Relaxed structures from a DFT study of Sb on Mg's site in MgF2 (P42/mnm)

They can include metastable forms and reference structures, such as a clean host or a free molecule. Learned potentials proposed many of the starting structures, and made any amorphous part.

A periodic cell (F52Mg25Sb, charge +2, net moment 1 μB), relaxed in DD-RSH-CAM:
78
Lattice="9.2388 0 -3.0447 0 4.6194 -9.1341 4.6194 9.2388 0" pbc="T T T"
F 10.179 8.296 -10.66
F 10.142 12.936 -10.655
F 8.339 5.513 -10.622
Mg 6.823 7.025 -10.637
F 8.374 10.073 -10.634
Mg 11.452 11.466 -10.581
F 10.637 6.01 -9.168
F 12.448 12.47 -9.16
Mg 4.635 4.629 -9.136
F 1.422 6.025 -9.14
F 6.028 6.036 -9.149
F 3.215 7.838 -9.144
F 7.84 7.795 -9.148
Mg 9.272 9.159 -9.112
Mg 4.604 9.277 -9.146
F 10.628 10.609 -9.083
F 6.006 10.718 -9.141
F 7.795 12.472 -9.145
Mg 9.239 4.615 -8.951
F 5.524 8.364 -7.655
F 12.966 10.18 -7.668
F 0.903 3.72 -7.579
F 5.51 3.717 -7.615
F 3.701 5.539 -7.636
F 8.312 5.51 -7.55
Mg 6.919 6.939 -7.597
Mg 2.415 7.007 -7.551
F 10.161 8.297 -7.59
F 8.371 10.084 -7.619
F 3.699 10.172 -7.632
Mg 7.048 11.459 -7.608
Mg 11.53 11.557 -7.596
F 3.21 3.221 -6.115
F 7.818 3.193 -6.059
Mg 4.606 4.648 -6.104
F 6.015 6.037 -6.094
F 10.625 5.989 -6.126
F 7.848 7.82 -6.084
F 3.238 7.868 -6.052
Mg 9.257 9.209 -6.074
Mg 4.647 9.267 -6.141
F 10.653 10.636 -6.063
F 6.045 10.665 -6.12
Mg 9.216 4.591 -6.036
Mg 2.334 2.3 -4.582
Mg 6.815 2.398 -4.57
F 5.492 3.774 -4.559
F 3.702 5.56 -4.588
Mg 2.312 6.929 -4.567
Mg 6.943 6.919 -4.58
Mg 11.449 6.851 -4.627
F 5.55 8.348 -4.627
F 8.353 10.14 -4.563
F 12.959 10.138 -4.598
F 0.897 3.677 -4.509
F 10.164 3.686 -4.546
F 8.339 5.493 -4.523
F 10.161 8.318 -4.542
Mg 4.624 9.242 -3.225
F 3.236 3.248 -3.096
Mg 4.591 4.699 -3.066
F 1.415 1.387 -3.018
F 6.068 1.385 -3.033
F 7.857 3.14 -3.036
Mg 9.259 4.581 -3.032
F 10.648 6.019 -3.035
F 6.023 6.062 -3.03
F 3.226 7.848 -3.011
F 7.835 7.821 -3.029
F 12.441 7.832 -3.038
Mg 9.227 9.229 -3.042
Mg 2.41 2.391 -1.598
F 5.524 8.344 -1.555
F 3.722 0.921 -1.523
F 5.488 3.784 -1.544
F 3.684 5.561 -1.518
Mg 7.039 6.832 -1.541
Sb 4.622 9.237 -0.006

A periodic cell (F52Mg25Sb, charge +1), relaxed in DD-RSH-CAM:
78
Lattice="9.2388 0 -3.0447 0 4.6194 -9.1341 4.6194 9.2388 0" pbc="T T T"
F 8.387 5.472 -10.704
Mg 6.865 6.979 -10.662
F 10.167 8.337 -10.651
F 8.349 10.095 -10.636
Mg 11.454 11.497 -10.614
F 10.099 12.934 -10.64
F 6.033 6.021 -9.161
F 7.842 7.791 -9.16
Mg 4.62 9.288 -9.16
Mg 4.61 4.628 -9.136
F 10.632 6.055 -9.142
F 1.418 6.171 -9.141
F 3.243 7.873 -9.145
Mg 9.255 9.186 -9.123
F 10.621 10.623 -9.103
F 5.994 10.736 -9.147
F 7.76 12.495 -9.142
F 12.413 12.477 -9.138
Sb 4.768 13.703 -9.138
Mg 9.254 4.606 -8.967
F 5.531 8.362 -7.67
F 12.964 10.171 -7.678
F 5.501 3.715 -7.621
F 3.695 5.537 -7.626
F 8.313 5.51 -7.563
Mg 6.918 6.933 -7.618
Mg 11.55 6.939 -7.618
Mg 2.376 7.009 -7.58
F 10.147 8.319 -7.605
F 8.355 10.107 -7.627
F 3.714 10.189 -7.638
Mg 7.011 11.494 -7.569
Mg 11.531 11.557 -7.608
F 1.007 3.623 -7.222
Mg 4.646 9.26 -6.153
F 3.289 3.171 -6.064
F 7.829 3.18 -6.066
Mg 4.615 4.632 -6.098
F 6.02 6.022 -6.117
F 10.625 6.006 -6.121
F 7.842 7.82 -6.112
F 3.232 7.871 -6.081
Mg 9.243 9.222 -6.085
F 6.091 10.588 -6.073
F 10.665 10.628 -6.076
Mg 9.225 4.598 -6.044
F 5.537 8.318 -4.674
Mg 2.337 2.301 -4.566
Mg 6.862 2.351 -4.567
F 5.517 3.738 -4.57
F 10.165 3.721 -4.556
F 3.714 5.549 -4.588
F 8.334 5.49 -4.556
Mg 6.946 6.913 -4.6
Mg 11.457 6.878 -4.612
F 10.137 8.323 -4.579
F 8.355 10.134 -4.555
F 0.911 3.693 -4.476
F 13.008 10.094 -4.532
Mg 4.64 9.229 -3.231
F 3.248 3.242 -3.071
Mg 4.616 4.668 -3.072
F 6.078 5.971 -3.088
F 7.906 7.773 -3.088
F 1.41 1.423 -3.041
F 6.048 1.386 -3.04
F 7.845 3.165 -3.045
Mg 9.237 4.59 -3.038
F 10.619 5.995 -3.043
F 12.278 7.841 -3.043
F 3.19 7.857 -3.047
Mg 9.234 9.221 -3.049
F 5.627 8.245 -1.922
Mg 2.379 2.391 -1.57
Mg 7.004 6.868 -1.586
F 3.705 0.916 -1.526
F 5.513 3.761 -1.54
F 3.709 5.574 -1.538

A periodic cell (F52Mg25Sb, net moment 1 μB), relaxed in DD-RSH-CAM:
78
Lattice="9.2388 0 -3.0447 0 4.6194 -9.1341 4.6194 9.2388 0" pbc="T T T"
Mg 6.892 6.939 -10.605
F 10.146 8.312 -10.638
F 8.342 10.113 -10.643
Mg 11.464 11.483 -10.616
F 10.122 12.937 -10.632
F 8.186 5.594 -10.161
Mg 4.648 9.277 -9.163
F 6.029 10.695 -9.151
Mg 4.607 4.639 -9.13
F 1.6 6.107 -9.149
F 5.921 6.092 -9.085
F 10.671 6.053 -9.112
F 3.268 7.891 -9.142
F 7.775 7.897 -9.092
Mg 9.221 9.208 -9.114
F 10.608 10.61 -9.113
F 12.42 12.411 -9.112
F 7.805 12.483 -9.144
Mg 9.219 4.629 -8.934
F 12.957 10.151 -7.713
F 5.511 3.716 -7.626
F 3.714 5.528 -7.59
Mg 6.915 6.937 -7.6
Mg 2.386 6.991 -7.58
F 10.138 8.324 -7.606
F 5.53 8.373 -7.641
F 8.337 10.147 -7.611
F 3.713 10.167 -7.645
Mg 11.527 11.54 -7.609
Mg 6.962 11.552 -7.596
F 8.317 5.525 -7.478
F 0.944 3.715 -7.286
Mg 4.642 9.269 -6.162
F 3.266 3.196 -6.077
F 7.806 3.214 -6.095
Mg 4.638 4.618 -6.092
F 6.028 6.021 -6.091
F 10.636 5.986 -6.104
F 7.842 7.832 -6.095
F 3.235 7.866 -6.082
Mg 9.234 9.234 -6.094
F 6.066 10.636 -6.092
F 10.607 10.656 -6.109
Mg 9.229 4.583 -6.024
F 12.929 10.136 -4.895
F 5.551 8.329 -4.706
Mg 2.345 2.314 -4.578
Mg 6.913 2.297 -4.588
F 5.538 3.706 -4.575
F 3.735 5.528 -4.58
Mg 2.317 6.926 -4.571
Mg 6.955 6.918 -4.586
Mg 11.485 6.86 -4.608
F 10.158 8.323 -4.597
F 8.362 10.136 -4.56
F 0.914 3.703 -4.474
F 10.16 3.685 -4.542
F 8.34 5.479 -4.545
Mg 4.65 9.229 -3.25
F 1.45 1.445 -3.078
F 3.263 3.242 -3.073
Mg 4.651 4.643 -3.072
F 6.094 5.959 -3.092
F 3.201 7.801 -3.074
F 7.949 7.76 -3.101
Mg 9.264 9.213 -3.057
F 6.066 1.369 -3.042
F 7.844 3.156 -3.035
Mg 9.223 4.575 -3.024
F 10.602 5.961 -3.045
F 12.275 7.739 -3.04
F 5.687 8.266 -2.023
F 3.749 0.914 -1.556
Mg 2.407 2.367 -1.571
Mg 6.981 6.913 -1.582
F 5.53 3.738 -1.544
F 3.726 5.539 -1.549
Sb 4.632 9.225 -0.008

A periodic cell (F52Mg25Sb, charge -1), relaxed in DD-RSH-CAM:
78
Lattice="9.2388 0 -3.0447 0 4.6194 -9.1341 4.6194 9.2388 0" pbc="T T T"
F 10.123 12.935 -10.652
Mg 6.896 6.94 -10.644
F 10.146 8.319 -10.627
F 8.337 10.121 -10.641
Mg 11.495 11.468 -10.591
F 8.276 5.585 -10.351
F 1.539 6.219 -9.172
F 3.264 7.901 -9.156
Mg 4.636 9.273 -9.156
Mg 4.604 4.62 -9.138
F 5.981 6.048 -9.12
F 10.678 6.029 -9.119
F 7.793 7.872 -9.127
Mg 9.234 9.21 -9.12
F 6.044 10.64 -9.143
F 10.613 10.607 -9.103
F 7.835 12.439 -9.139
F 12.357 12.465 -9.097
Mg 9.254 4.58 -8.98
F 12.976 10.138 -7.831
F 5.48 3.716 -7.658
F 5.524 8.304 -7.667
F 3.721 5.528 -7.602
F 8.369 5.604 -7.57
Mg 6.931 6.928 -7.618
Mg 2.371 6.964 -7.601
F 10.132 8.318 -7.599
F 3.733 10.12 -7.615
F 8.342 10.107 -7.64
Mg 6.972 11.503 -7.57
Mg 11.56 11.548 -7.564
F 1.061 3.29 -6.723
F 7.594 3.533 -6.158
Mg 4.684 9.196 -6.151
Mg 4.662 4.6 -6.097
F 6.032 6.031 -6.096
F 10.626 6.031 -6.086
F 3.235 7.824 -6.096
F 7.83 7.827 -6.082
Mg 9.211 9.253 -6.08
F 10.508 10.712 -6.128
F 3.395 3.122 -6.043
Mg 9.17 4.659 -6.026
F 6.249 10.34 -6.031
F 8.259 1.388 -5.438
Mg 2.304 2.316 -4.623
Mg 6.905 2.352 -4.608
F 10.124 3.736 -4.563
F 3.73 5.537 -4.58
Mg 2.314 6.93 -4.567
Mg 6.929 6.932 -4.559
Mg 11.486 6.885 -4.582
F 5.491 8.257 -4.609
F 10.139 8.322 -4.573
F 5.531 3.749 -4.533
F 8.334 5.553 -4.51
F 8.385 10.136 -4.529
F 0.876 3.712 -4.338
Mg 4.614 9.285 -3.195
F 1.526 1.382 -3.095
F 3.248 3.251 -3.075
Mg 4.628 4.644 -3.059
F 3.179 7.839 -3.057
F 7.877 7.811 -3.055
F 6.023 1.419 -3.039
F 7.817 3.217 -3.031
Mg 9.222 4.581 -3.021
F 6.065 5.988 -3.049
F 10.592 5.95 -3.023
F 12.312 7.624 -3.008
Mg 9.253 9.239 -3.042
Sb 13.838 9.236 -3.05
F 5.579 8.277 -1.818
Mg 2.358 2.382 -1.591
F 3.714 5.536 -1.552
F 3.739 0.921 -1.525
F 5.523 3.737 -1.535
Mg 6.96 6.918 -1.534

A periodic cell (F52Mg25Sb, charge -2, net moment 1 μB), relaxed in DD-RSH-CAM:
78
Lattice="9.2388 0 -3.0447 0 4.6194 -9.1341 4.6194 9.2388 0" pbc="T T T"
Mg 6.918 6.818 -10.727
F 8.406 10.101 -10.665
F 10.19 8.324 -10.641
Mg 11.492 11.394 -10.602
F 10.002 12.692 -10.548
F 8.454 5.904 -10.122
F 1.631 6.145 -9.173
F 3.331 7.883 -9.156
Mg 4.618 4.577 -9.141
Mg 9.331 4.629 -9.091
F 5.994 6.012 -9.138
F 7.742 7.979 -9.075
Mg 4.697 9.244 -9.147
Mg 9.249 9.165 -9.13
F 10.675 10.533 -9.077
F 6.046 10.69 -9.13
F 7.856 12.414 -9.108
F 12.434 12.424 -9.095
Mg 6.979 6.91 -7.661
F 13.014 10.131 -7.685
F 5.547 3.708 -7.642
F 3.771 5.508 -7.612
Mg 2.346 6.898 -7.637
F 5.569 8.327 -7.62
F 10.167 8.287 -7.616
F 3.745 10.075 -7.586
F 8.387 10.109 -7.626
Mg 7.042 11.503 -7.565
Mg 11.585 11.525 -7.611
F 8.396 5.529 -7.541
F 1.234 3.587 -7.095
F 7.808 3.299 -6.167
F 10.566 10.697 -6.164
Mg 4.667 4.648 -6.125
Mg 9.278 4.592 -6.087
F 10.689 5.989 -6.119
F 6.063 6.063 -6.137
F 3.277 7.818 -6.118
F 7.888 7.802 -6.117
Mg 4.692 9.198 -6.101
Mg 9.263 9.217 -6.101
F 6.154 10.519 -6.064
F 3.438 3.103 -6.01
F 1.553 6.016 -6.041
F 12.808 10.315 -4.994
Mg 6.89 2.395 -4.654
F 5.671 3.909 -4.685
Mg 2.382 2.277 -4.575
F 10.19 3.703 -4.594
F 3.781 5.51 -4.569
F 8.389 5.481 -4.576
Mg 11.581 6.835 -4.627
Mg 2.385 6.914 -4.592
Mg 6.995 6.92 -4.58
F 5.574 8.295 -4.616
F 10.208 8.316 -4.631
F 8.336 10.032 -4.585
F 0.957 3.681 -4.489
F 5.597 1.928 -3.295
F 1.489 1.405 -3.076
F 3.264 3.221 -3.063
F 7.853 3.161 -3.077
Mg 9.266 4.525 -3.058
Mg 4.737 4.551 -3.078
F 6.17 5.929 -3.082
F 10.665 5.92 -3.072
F 3.249 7.799 -3.143
F 8.011 7.765 -3.122
Mg 4.674 9.247 -3.065
Mg 9.435 9.274 -3.06
Sb 13.177 8.514 -3.011
F 6.858 0.317 -2.524
F 5.732 8.181 -1.913
F 3.835 0.871 -1.561
F 3.785 5.463 -1.593
Mg 7.063 6.916 -1.576
Mg 2.394 2.292 -1.54
F 5.616 3.741 -1.499

A periodic cell (F52Mg25Sb, charge -3), relaxed in DD-RSH-CAM:
78
Lattice="9.2388 0 -3.0447 0 4.6194 -9.1341 4.6194 9.2388 0" pbc="T T T"
Mg 6.887 6.807 -10.755
F 8.414 10.084 -10.662
F 10.191 8.318 -10.649
Mg 11.549 11.409 -10.572
F 10.01 12.683 -10.517
F 8.443 5.989 -10.139
Mg 9.283 4.581 -9.242
F 1.621 6.143 -9.178
F 3.326 7.864 -9.165
Mg 4.625 4.566 -9.141
F 5.99 6.011 -9.134
F 7.727 8.014 -9.052
Mg 4.682 9.239 -9.126
Mg 9.257 9.157 -9.134
F 10.681 10.522 -9.061
F 6.049 10.679 -9.127
F 7.889 12.381 -9.107
F 12.442 12.409 -8.966
Mg 6.986 6.905 -7.667
F 13.004 10.091 -7.654
F 5.522 3.693 -7.633
F 3.772 5.506 -7.617
F 8.403 5.551 -7.58
Mg 2.331 6.881 -7.639
F 5.569 8.312 -7.605
F 10.156 8.29 -7.614
F 8.39 10.111 -7.624
Mg 7.05 11.503 -7.57
Mg 11.589 11.49 -7.563
F 3.73 9.991 -7.545
F 1.448 3.706 -7.061
F 7.743 3.383 -6.181
Mg 4.657 4.639 -6.128
Mg 9.266 4.596 -6.132
F 1.514 6.044 -6.056
F 10.686 5.989 -6.118
F 6.059 6.061 -6.144
F 3.278 7.783 -6.118
F 7.881 7.799 -6.122
Mg 4.689 9.17 -6.058
Mg 9.243 9.22 -6.098
F 6.132 10.539 -6.083
F 10.55 10.692 -6.137
F 3.506 3.045 -5.965
F 8.237 1.273 -5.056
F 5.676 3.959 -4.677
F 10.184 8.32 -4.665
Mg 2.364 2.277 -4.577
Mg 6.876 2.448 -4.649
F 10.174 3.696 -4.618
F 3.755 5.488 -4.577
F 8.38 5.475 -4.599
Mg 2.358 6.894 -4.606
Mg 6.997 6.92 -4.573
Mg 11.593 6.866 -4.63
F 5.591 8.277 -4.609
F 8.309 10.008 -4.575
F 0.948 3.676 -4.514
F 5.549 1.99 -3.332
F 3.252 7.783 -3.206
F 1.487 1.415 -3.082
F 3.245 3.227 -3.059
F 7.823 3.204 -3.068
Mg 4.725 4.544 -3.07
Mg 9.272 4.527 -3.077
F 6.17 5.923 -3.068
F 10.649 5.89 -3.077
F 8.095 7.706 -3.147
Mg 9.462 9.263 -3.063
Sb 13.105 8.398 -2.97
Mg 4.64 9.222 -2.911
F 6.789 0.373 -2.54
F 5.937 8.244 -1.983
F 3.847 0.865 -1.565
Mg 2.374 2.276 -1.551
F 3.783 5.442 -1.594
Mg 7.109 6.904 -1.579
F 5.604 3.733 -1.484

A periodic cell (F52Mg25Sb, charge -5), relaxed in DD-RSH-CAM:
78
Lattice="9.2388 0 -3.0447 0 4.6194 -9.1341 4.6194 9.2388 0" pbc="T T T"
Mg 6.874 7.01 -10.7
Mg 11.639 11.541 -10.683
F 10.211 8.424 -10.63
F 8.377 10.155 -10.621
F 9.824 12.587 -10.429
F 8.555 6.455 -10.023
Mg 9.07 4.75 -9.464
Mg 4.578 4.604 -9.157
F 5.984 6.075 -9.095
F 1.603 6.152 -9.136
F 3.247 7.955 -9.125
Mg 9.246 9.26 -9.102
F 3.673 11.083 -9.148
F 12.431 12.446 -9.051
Mg 4.548 9.423 -9.021
F 6.153 10.623 -9.017
F 10.658 10.593 -9.03
F 7.738 12.5 -9.046
F 7.657 8.239 -8.859
F 5.445 3.701 -7.664
F 3.746 5.559 -7.637
F 8.37 5.599 -7.64
Mg 2.308 6.958 -7.61
Mg 6.924 6.989 -7.641
F 10.138 8.283 -7.641
Mg 11.583 11.532 -7.588
F 5.434 8.328 -7.528
F 12.975 10.075 -7.543
F 8.445 10.238 -7.528
Mg 6.957 11.548 -7.53
F 1.027 3.573 -7.221
F 3.602 9.983 -7.188
F 7.641 3.528 -6.305
Mg 4.623 4.648 -6.164
Mg 9.24 4.585 -6.176
F 10.652 5.93 -6.179
F 6.02 6.064 -6.158
F 1.545 5.94 -6.092
F 7.734 7.878 -6.111
Mg 9.265 9.193 -6.093
F 10.654 10.647 -6.108
F 3.313 3.141 -6.009
F 3.24 7.729 -6.033
F 6.132 10.491 -6.02
Mg 4.656 9.127 -5.919
F 8.628 1.746 -5.187
F 5.668 3.872 -4.83
F 9.889 7.952 -4.826
F 10.198 3.772 -4.582
F 3.771 5.454 -4.638
F 8.36 5.517 -4.639
Mg 2.343 6.803 -4.564
Mg 6.935 6.869 -4.571
Mg 11.685 6.858 -4.567
Mg 2.327 2.221 -4.542
Mg 6.954 2.35 -4.523
F 0.92 3.569 -4.465
F 5.545 8.205 -4.529
F 8.429 10.051 -4.547
F 3.178 3.136 -3.085
Mg 4.804 4.318 -3.08
Mg 9.271 4.64 -3.069
F 6.153 5.842 -3.074
F 7.881 7.697 -3.07
F 3.203 7.785 -3.147
Mg 9.363 8.96 -3.057
F 6.211 10.471 -3.059
F 5.557 2.474 -3.028
F 7.825 3.432 -3.043
F 10.569 6.003 -3.048
Sb 12.108 9.255 -3.033
Mg 4.521 9.289 -2.731
F 3.654 5.325 -1.983
F 5.643 8.138 -1.79
F 3.794 0.863 -1.557
Mg 2.319 2.284 -1.549
Mg 6.945 6.873 -1.484
F 5.601 3.927 -1.226

A periodic cell (F52Mg25Sb, charge -1), relaxed in HSE06:
78
Lattice="9.2388 0 -3.0447 0 4.6194 -9.1341 4.6194 9.2388 0" pbc="T T T"
Sb 13.851 13.844 -12.168
F 10.128 12.928 -10.653
Mg 6.891 6.945 -10.643
F 10.158 8.31 -10.626
F 8.342 10.127 -10.637
Mg 11.498 11.476 -10.58
F 8.272 5.598 -10.351
F 1.527 6.21 -9.178
F 3.257 7.901 -9.16
Mg 4.626 9.28 -9.159
Mg 4.604 4.62 -9.139
F 5.972 6.044 -9.121
F 10.667 6.019 -9.124
F 7.795 7.881 -9.13
Mg 9.244 9.205 -9.118
F 6.035 10.64 -9.148
F 10.619 10.601 -9.088
F 7.835 12.45 -9.142
F 12.36 12.492 -9.094
Mg 9.249 4.585 -8.987
F 12.98 10.161 -7.834
F 5.491 3.704 -7.667
F 5.516 8.292 -7.678
F 8.336 10.111 -7.654
F 3.714 5.523 -7.597
F 8.374 5.622 -7.57
Mg 6.93 6.931 -7.618
Mg 2.369 6.956 -7.603
F 10.142 8.313 -7.59
F 3.725 10.13 -7.613
Mg 6.971 11.506 -7.589
Mg 11.57 11.55 -7.55
F 1.049 3.273 -6.729
Mg 4.683 9.192 -6.155
F 3.405 3.113 -6.056
F 7.58 3.561 -6.139
Mg 4.67 4.59 -6.098
F 6.027 6.026 -6.097
F 10.624 6.022 -6.09
F 3.237 7.833 -6.094
F 7.835 7.834 -6.081
Mg 9.203 9.263 -6.08
F 10.499 10.718 -6.118
Mg 9.172 4.664 -6.022
F 6.263 10.313 -6.049
F 8.271 1.408 -5.438
Mg 2.296 2.313 -4.636
Mg 6.905 2.346 -4.59
F 10.134 3.727 -4.565
F 3.721 5.541 -4.59
Mg 2.314 6.93 -4.567
Mg 6.93 6.93 -4.559
Mg 11.486 6.894 -4.579
F 5.485 8.239 -4.608
F 10.145 8.326 -4.578
F 5.535 3.743 -4.52
F 8.342 5.566 -4.499
F 8.374 10.149 -4.522
F 0.869 3.687 -4.338
Mg 4.616 9.28 -3.19
F 1.524 1.353 -3.098
F 3.241 3.258 -3.091
Mg 4.618 4.649 -3.061
F 3.19 7.849 -3.05
F 7.885 7.815 -3.054
F 6.024 1.408 -3.038
F 7.825 3.217 -3.025
Mg 9.23 4.576 -3.018
F 6.062 5.979 -3.047
F 10.599 5.951 -3.019
F 12.323 7.635 -3.004
Mg 9.253 9.239 -3.041
F 5.582 8.266 -1.819
Mg 2.356 2.376 -1.603
F 3.702 5.545 -1.554
F 3.733 0.931 -1.525
F 5.516 3.732 -1.538
Mg 6.963 6.915 -1.533

A periodic cell (F52Mg25Sb, charge -3), relaxed in HSE06:
78
Lattice="9.2388 0 -3.0447 0 4.6194 -9.1341 4.6194 9.2388 0" pbc="T T T"
Mg 6.895 6.823 -10.758
F 10.203 8.313 -10.659
F 8.409 10.083 -10.662
Mg 11.564 11.437 -10.591
F 10.031 12.713 -10.547
F 8.503 6.017 -10.215
Mg 9.285 4.577 -9.278
F 5.998 5.996 -9.156
F 1.546 6.085 -9.176
F 3.301 7.831 -9.159
Mg 4.623 4.57 -9.145
F 7.715 8.018 -9.071
Mg 9.268 9.148 -9.143
Mg 4.654 9.239 -9.117
F 10.676 10.528 -9.069
F 6.011 10.708 -9.127
F 7.919 12.368 -9.106
F 12.452 12.432 -8.983
Mg 6.98 6.903 -7.673
F 5.536 3.691 -7.633
F 3.764 5.512 -7.626
F 8.395 5.55 -7.61
Mg 2.3 6.852 -7.638
F 5.564 8.309 -7.603
F 10.169 8.284 -7.609
F 8.385 10.099 -7.629
F 12.989 10.095 -7.625
Mg 7.052 11.498 -7.577
Mg 11.584 11.492 -7.571
F 3.708 9.994 -7.538
F 1.515 3.778 -7.116
F 7.758 3.363 -6.174
Mg 4.649 4.638 -6.127
Mg 9.272 4.592 -6.145
F 10.68 5.984 -6.105
F 6.036 6.066 -6.148
F 3.278 7.775 -6.114
F 7.883 7.796 -6.126
Mg 9.244 9.211 -6.094
F 6.105 10.55 -6.098
F 10.554 10.681 -6.114
F 3.536 3.015 -5.963
F 1.496 6.034 -6.031
Mg 4.675 9.168 -6.043
F 8.267 1.248 -4.96
F 5.708 3.973 -4.676
F 10.216 8.319 -4.664
Mg 2.356 2.276 -4.578
Mg 6.874 2.426 -4.622
F 0.948 3.673 -4.552
F 10.171 3.681 -4.617
F 3.745 5.476 -4.568
F 8.366 5.474 -4.608
Mg 2.361 6.891 -4.585
Mg 6.992 6.913 -4.571
Mg 11.615 6.873 -4.608
F 5.591 8.279 -4.583
F 8.281 9.987 -4.565
F 5.492 2.017 -3.286
F 8.127 7.686 -3.153
F 3.276 7.79 -3.184
F 1.443 1.418 -3.1
F 3.218 3.235 -3.053
F 7.817 3.225 -3.064
Mg 4.721 4.522 -3.062
Mg 9.274 4.536 -3.081
F 10.655 5.907 -3.077
Mg 9.457 9.254 -3.06
F 6.14 5.942 -3.045
Sb 13.168 8.374 -2.982
Mg 4.649 9.214 -2.886
F 6.834 0.402 -2.639
F 6.019 8.334 -1.94
F 3.814 0.865 -1.563
F 3.763 5.432 -1.587
Mg 7.113 6.903 -1.57
Mg 2.34 2.246 -1.548
F 5.613 3.744 -1.459

A periodic cell (F52Mg25Sb, charge -4, net moment 1 μB), relaxed in HSE06:
78
Lattice="9.2388 0 -3.0447 0 4.6194 -9.1341 4.6194 9.2388 0" pbc="T T T"
Mg 6.821 7.02 -10.607
F 10.093 8.382 -10.629
F 8.252 10.132 -10.608
Mg 11.517 11.574 -10.564
F 10.075 12.969 -10.517
F 8.312 5.999 -10.269
Mg 9.184 4.632 -9.311
Mg 4.492 4.655 -9.093
F 5.901 6.066 -9.087
F 10.589 6.14 -9.08
F 1.507 6.152 -9.149
Mg 9.185 9.269 -9.113
Mg 4.523 9.438 -9.146
F 10.59 10.652 -9.062
F 7.82 12.42 -9.116
F 3.283 7.855 -9.033
F 7.663 8.051 -9.03
F 7.806 3.23 -8.926
F 6.22 10.45 -8.764
F 5.447 3.717 -7.603
F 8.293 5.591 -7.629
Mg 2.246 6.931 -7.605
Mg 6.872 6.951 -7.619
Mg 11.508 6.962 -7.629
F 10.126 8.391 -7.61
F 12.912 10.132 -7.591
F 3.694 5.536 -7.512
F 5.448 8.3 -7.54
F 3.616 10.074 -7.487
F 8.435 10.215 -7.541
Mg 11.524 11.541 -7.522
Mg 7.034 11.585 -7.497
F 1.458 3.86 -7.06
F 10.509 6.119 -6.172
F 7.603 3.482 -6.113
Mg 9.193 4.642 -6.147
F 6.025 6.034 -6.089
F 3.192 7.841 -6.078
F 7.821 7.892 -6.14
Mg 9.229 9.269 -6.057
Mg 4.643 4.627 -6.023
Mg 4.61 9.233 -6.027
F 6.06 10.605 -6.014
F 10.559 10.708 -6.03
F 3.469 3.057 -5.935
F 8.334 1.411 -4.983
F 8.402 5.589 -4.655
F 10.025 3.708 -4.578
Mg 11.48 6.871 -4.567
Mg 7.006 7.014 -4.576
F 5.54 8.317 -4.598
F 10.116 8.336 -4.638
Mg 2.304 2.329 -4.535
Mg 6.871 2.423 -4.519
F 0.904 3.742 -4.514
F 5.468 3.743 -4.48
F 3.665 5.535 -4.549
F 8.294 10.072 -4.503
F 6.269 5.825 -3.327
F 3.218 7.808 -3.171
F 1.395 1.507 -3.067
F 3.298 3.156 -3.084
Mg 9.163 4.657 -3.053
F 8.123 7.661 -3.126
F 5.978 1.445 -3.021
F 7.724 3.337 -2.992
Sb 13.09 8.398 -3.033
Mg 9.283 9.189 -3.001
Mg 4.558 4.77 -2.93
F 10.486 6.045 -2.928
Mg 4.603 9.238 -2.805
F 6.121 8.446 -2.055
F 2.998 5.06 -1.586
F 3.729 0.954 -1.532
Mg 2.299 2.387 -1.511
F 5.404 3.7 -1.469
F 4.951 6.131 -1.513
Mg 6.773 6.811 -1.468

A periodic cell (F52Mg25Sb, charge -1), relaxed in DD-RSH-CAM:
78
Lattice="9.2388 0 -3.0447 0 4.6194 -9.1341 4.6194 9.2388 0" pbc="T T T"
F 10.127 12.939 -10.652
Mg 6.898 6.94 -10.643
F 10.15 8.321 -10.628
F 8.335 10.118 -10.64
Mg 11.497 11.47 -10.59
F 8.274 5.578 -10.352
F 1.551 6.215 -9.166
F 3.269 7.899 -9.156
Mg 4.638 9.275 -9.159
Mg 4.607 4.621 -9.137
F 10.671 6.041 -9.116
F 5.978 6.052 -9.123
F 7.799 7.867 -9.128
Mg 9.236 9.209 -9.12
F 6.044 10.643 -9.144
F 10.61 10.612 -9.102
F 7.842 12.436 -9.138
F 12.368 12.457 -9.096
Sb 4.62 13.848 -9.127
Mg 9.253 4.582 -8.977
F 12.976 10.133 -7.839
F 5.494 3.725 -7.66
F 5.528 8.307 -7.669
F 3.72 5.523 -7.599
F 8.364 5.599 -7.566
Mg 6.931 6.927 -7.619
Mg 2.374 6.966 -7.597
F 10.138 8.325 -7.596
F 3.733 10.122 -7.622
F 8.33 10.1 -7.646
Mg 6.974 11.505 -7.569
Mg 11.564 11.543 -7.558
F 1.099 3.326 -6.719
Mg 4.684 9.197 -6.157
F 7.608 3.521 -6.147
Mg 4.664 4.598 -6.097
F 6.032 6.033 -6.096
F 10.619 6.033 -6.086
F 3.243 7.822 -6.096
F 7.83 7.825 -6.083
Mg 9.204 9.257 -6.08
F 10.474 10.734 -6.134
F 3.415 3.108 -6.039
Mg 9.173 4.659 -6.021
F 6.24 10.35 -6.039
F 12.815 10.573 -5.451
Mg 2.301 2.319 -4.624
Mg 6.895 2.353 -4.61
F 10.124 3.732 -4.558
F 3.725 5.532 -4.583
Mg 2.313 6.93 -4.567
Mg 6.931 6.931 -4.559
Mg 11.483 6.885 -4.585
F 5.499 8.261 -4.614
F 10.142 8.329 -4.577
F 5.537 3.758 -4.529
F 8.332 5.551 -4.508
F 8.369 10.129 -4.524
F 0.878 3.719 -4.336
Mg 4.614 9.28 -3.202
F 1.508 1.394 -3.091
F 3.251 3.246 -3.075
Mg 4.625 4.647 -3.059
F 3.189 7.825 -3.059
F 7.882 7.805 -3.054
F 6.018 1.422 -3.04
F 7.817 3.213 -3.031
Mg 9.222 4.58 -3.018
F 6.061 5.993 -3.049
F 10.589 5.954 -3.023
F 12.302 7.634 -3.014
Mg 9.253 9.237 -3.042
F 5.583 8.282 -1.823
Mg 2.359 2.382 -1.589
F 3.711 5.536 -1.55
F 3.736 0.918 -1.526
F 5.525 3.74 -1.537
Mg 6.96 6.919 -1.534
